Orthorhombic LaRhAl2 from first principles

The starting structure is a calculated one from the Alexandria database (agm002133595).

The geometry is from r2SCAN (our DFT code, 500 eV cutoff) under symmetry constraints. Single-point runs followed with the hybrid HSE06 (our DFT code). Values from PBEsol (our DFT code) and the machine-learned potential MACE-MPA-0 follow a separate relaxation.

Computing times, on virtual CPUs of a shared Intel Xeon server
Method | k-points | One run
r2SCAN (our DFT code) | 9×9×5 | 2.1 min on 1 CPU
PBEsol (our DFT code) | 9×9×5 | 79 s on 1 CPU
v2-sregTM (VASP) | 9×9×5 | not given
r2SCAN+SOC (our DFT code) | 9×9×5 | 2.4 min on 2 CPUs
HSE06 (our DFT code) | 9×9×5 | 70 s on 8 CPUs
MACE-MPA-0 | n/a | under 1 s on 1 CPU
One run is the wall time to compute the 8-atom cell from scratch, at fixed geometry with those k-points, plus any analysis of its bands, orbitals and charges, which differs between methods.

HSE06 tends to make a metal's bands too wide and its moments too large, so a GGA is often nearer to measurement. The density of states is a broadened average over interpolated bands, and can be 20% or more from the value at the Fermi level itself.

{"space_group": "Cmcm (No. 63)", "abc_angstrom": [4.277, 10.606, 7.295], "angles": [90, 90, 90], "sites": [["Al", "8f", 0, 0.6721, 0.0575], ["Rh", "4c", 0, 0.2105, 0.25], ["La", "4c", 0, 0.0527, 0.75]]}

At 0 K, PBEsol finds no imaginary vibration at the zone centre.

Formation energy (eV/atom): r2SCAN gives −0.841, PBEsol gives −0.771, MACE-MPA-0 gives −0.794
Volume per atom (Å³): r2SCAN gives 20.68, PBEsol gives 19.84, MACE-MPA-0 gives 20.73
Bulk modulus (GPa): PBEsol gives 84, MACE-MPA-0 gives 71
Density of states at E_F (states/eV per atom): r2SCAN gives 0.55, HSE06 gives 0.47, PBEsol gives 0.51
Shear modulus (GPa): PBEsol gives 38, MACE-MPA-0 gives 34
Debye temperature from elasticity (K): PBEsol gives 304, MACE-MPA-0 gives 292
Highest phonon at Γ (cm⁻¹): PBEsol gives 313, MACE-MPA-0 gives 302

It has no band gap in r2SCAN. It has none in HSE06 either.